Trigonal Y2Ir3Cu from first principles

This crystal was built from Y2Ru3Cu (R-3m) by replacing Ru by Ir.

Structure relaxed by PBEsol in our DFT code. Relaxed separately: the machine-learned potential MACE-MPA-0.

Computing times, on virtual CPUs of a shared AMD EPYC server
Method | k-points | One run
PBEsol (our DFT code) | 8×8×8 | 31 s on 1 CPU
r2SCAN (our DFT code) | 8×8×8 | 48 s on 1 CPU
OFR2 (VASP) | 8×8×8 | not given
HSE06 (our DFT code) | 7×7×7 | 41 s on 4 CPUs
MACE-MPA-0 | n/a | under 1 s on 1 CPU
One run is the wall time to compute the 6-atom cell from scratch, at fixed geometry with those k-points, plus any analysis of its bands, orbitals and charges, which differs between methods.

The plasma energy is the unscreened one, from the bands' slopes on the Fermi surface, which was sampled on a fine grid of its own, and not on the k-mesh. It is not the plasmon's energy, which is shifted by transitions between bands. Among metals that have been measured, Drude fits to optical data mostly come within 10% of such values for simple and noble metals. They are up to about 40% lower for transition metals and their compounds, and lower still for strongly correlated ones. The mean over directions is a root mean square. Spin-orbit coupling can matter with Ir: in tests on metals with 5d elements, it lowered the plasma energy by 5% typically and 17% at most. The resistivity is only the part that phonons cause in a perfect, ordered crystal, by the Boltzmann equation with harmonic phonons and no thermal expansion. In tests, half of 74 compounds measured 1.1 to 2 times r2SCAN's value, or 1.2 to 2.1 times PBEsol's, in part from their defects. A quarter measured more, carbides often several times as much, and a few about a third less than was computed. Spin-orbit coupling is left out, and can matter with Ir: in tests with Ta, W, Re, Ir and Pt, leaving it out put the resistivity 4 to 36% low. The mean over directions is the inverse of the mean conductivity, and is near a polycrystal's value.

{"space_group": "R-3m (No. 166, hexagonal axes)", "abc_angstrom": [5.361, 5.361, 12.311], "angles": [90, 90, 120], "sites": [["Cu", "3a", 0, 0, 0], ["Y", "6c", 0, 0, 0.3743], ["Ir", "9d", 0, 0.5, 0.5]]}

At 0 K, PBEsol finds no imaginary vibration in a supercell of 48 atoms.

Formation energy (eV/atom): PBEsol gives −0.650, MACE-MPA-0 gives −0.670
Volume per atom (Å³): PBEsol gives 17.02, MACE-MPA-0 gives 17.84
Resistivity from phonons at 300 K (mean over directions), in μΩ cm: PBEsol gives 37.5
Drude plasma energy (mean over directions), in eV: PBEsol gives 4.00

It has no band gap in PBEsol. It has none in HSE06 either.